Relaxed structures: Zr6InAl

One point defect at a time was put into Zr6InAl: Al vacancy; In vacancy; Al-on-In antisite. The perfect cell has 32 atoms. Its lattice was held, and the atoms relaxed.

Zr6InAl (Pm-3), relaxed in PBEsol+D3(BJ) (our DFT code):
{"group": "Pm-3", "cell": {"a": 5.454}, "sites": [["Al", "1b", 0.5, 0.5, 0.5], ["In", "1a", 0, 0, 0], ["Zr", "6g", 0, 0.2526, 0.5]]}

Zr6InAl (Pm-3), relaxed in r2SCAN+SOC (our DFT code):
{"group": "Pm-3", "cell": {"a": 5.593}, "sites": [["Al", "1b", 0.5, 0.5, 0.5], ["In", "1a", 0, 0, 0], ["Zr", "6g", 0, 0.2526, 0.5]]}

A neutral Al vacancy in Zr6InAl (Pm-3), 32-atom cell, relaxed in r2SCAN (our DFT code):
{"group": "Im-3", "cell": {"a": 11.187}, "sites": [["Al", "6b", 0, 0, 0.5], ["In", "8c", 0.25, 0.25, 0.25], ["Zr", "24g", 0, 0.2513, 0.3753], ["Zr", "24g", 0, 0.2529, 0.1235]]}

A neutral Al vacancy in Zr6InAl (Pm-3), 32-atom cell, relaxed in PBEsol (VASP):
{"group": "Im-3", "cell": {"a": 11.06}, "sites": [["Al", "6b", 0, 0, 0.5], ["In", "8c", 0.25, 0.25, 0.25], ["Zr", "24g", 0, 0.2512, 0.3754], ["Zr", "24g", 0, 0.2518, 0.1236]]}

A neutral Al vacancy in Zr6InAl (Pm-3), 32-atom cell, relaxed in PBEsol+D3(BJ) (our DFT code):
{"group": "Im-3", "cell": {"a": 10.909}, "sites": [["Al", "6b", 0, 0, 0.5], ["In", "8c", 0.25, 0.25, 0.25], ["Zr", "24g", 0, 0.2503, 0.1233], ["Zr", "24g", 0, 0.2513, 0.3755]]}

A neutral Al vacancy in Zr6InAl (Pm-3), 32-atom cell, relaxed in r2SCAN+SOC (our DFT code):
{"group": "Im-3", "cell": {"a": 11.186}, "sites": [["Al", "6b", 0, 0, 0.5], ["In", "8c", 0.25, 0.25, 0.25], ["Zr", "24g", 0, 0.2514, 0.3753], ["Zr", "24g", 0, 0.2527, 0.1235]]}

A neutral In vacancy in Zr6InAl (Pm-3), 32-atom cell, relaxed in r2SCAN (our DFT code):
{"group": "Im-3", "cell": {"a": 11.187}, "sites": [["Al", "8c", 0.25, 0.25, 0.25], ["In", "6b", 0, 0, 0.5], ["Zr", "24g", 0, 0.1258, 0.2481], ["Zr", "24g", 0, 0.3729, 0.2514]]}

A neutral In vacancy in Zr6InAl (Pm-3), 32-atom cell, relaxed in PBEsol (VASP):
{"group": "Im-3", "cell": {"a": 11.06}, "sites": [["Al", "8c", 0.25, 0.25, 0.25], ["In", "6b", 0, 0, 0.5], ["Zr", "24g", 0, 0.1257, 0.2472], ["Zr", "24g", 0, 0.3731, 0.2513]]}

A neutral In vacancy in Zr6InAl (Pm-3), 32-atom cell, relaxed in PBEsol+D3(BJ) (our DFT code):
{"group": "Im-3", "cell": {"a": 10.909}, "sites": [["Al", "8c", 0.25, 0.25, 0.25], ["In", "6b", 0, 0, 0.5], ["Zr", "24g", 0, 0.1254, 0.246], ["Zr", "24g", 0, 0.3729, 0.2516]]}

A neutral In vacancy in Zr6InAl (Pm-3), 32-atom cell, relaxed in r2SCAN+SOC (our DFT code):
{"group": "Im-3", "cell": {"a": 11.186}, "sites": [["Al", "8c", 0.25, 0.25, 0.25], ["In", "6b", 0, 0, 0.5], ["Zr", "24g", 0, 0.1258, 0.2481], ["Zr", "24g", 0, 0.373, 0.2513]]}

A neutral Al-on-In antisite in Zr6InAl (Pm-3), 32-atom cell, relaxed in r2SCAN (our DFT code):
{"group": "Im-3", "cell": {"a": 11.187}, "sites": [["Al", "2a", 0, 0, 0], ["Al", "8c", 0.25, 0.25, 0.25], ["In", "6b", 0, 0, 0.5], ["Zr", "24g", 0, 0.1255, 0.2466], ["Zr", "24g", 0, 0.3736, 0.2508]]}

A neutral Al-on-In antisite in Zr6InAl (Pm-3), 32-atom cell, relaxed in PBEsol (VASP):
{"group": "Im-3", "cell": {"a": 11.06}, "sites": [["Al", "2a", 0, 0, 0], ["Al", "8c", 0.25, 0.25, 0.25], ["In", "6b", 0, 0, 0.5], ["Zr", "24g", 0, 0.1254, 0.2468], ["Zr", "24g", 0, 0.3736, 0.2509]]}

A neutral Al-on-In antisite in Zr6InAl (Pm-3), 32-atom cell, relaxed in PBEsol+D3(BJ) (our DFT code):
{"group": "Im-3", "cell": {"a": 10.909}, "sites": [["Al", "2a", 0, 0, 0], ["Al", "8c", 0.25, 0.25, 0.25], ["In", "6b", 0, 0, 0.5], ["Zr", "24g", 0, 0.1253, 0.2468], ["Zr", "24g", 0, 0.3734, 0.251]]}

A neutral Al-on-In antisite in Zr6InAl (Pm-3), 32-atom cell, relaxed in r2SCAN+SOC (our DFT code):
{"group": "Im-3", "cell": {"a": 11.186}, "sites": [["Al", "2a", 0, 0, 0], ["Al", "8c", 0.25, 0.25, 0.25], ["In", "6b", 0, 0, 0.5], ["Zr", "24g", 0, 0.1255, 0.2466], ["Zr", "24g", 0, 0.3736, 0.2508]]}
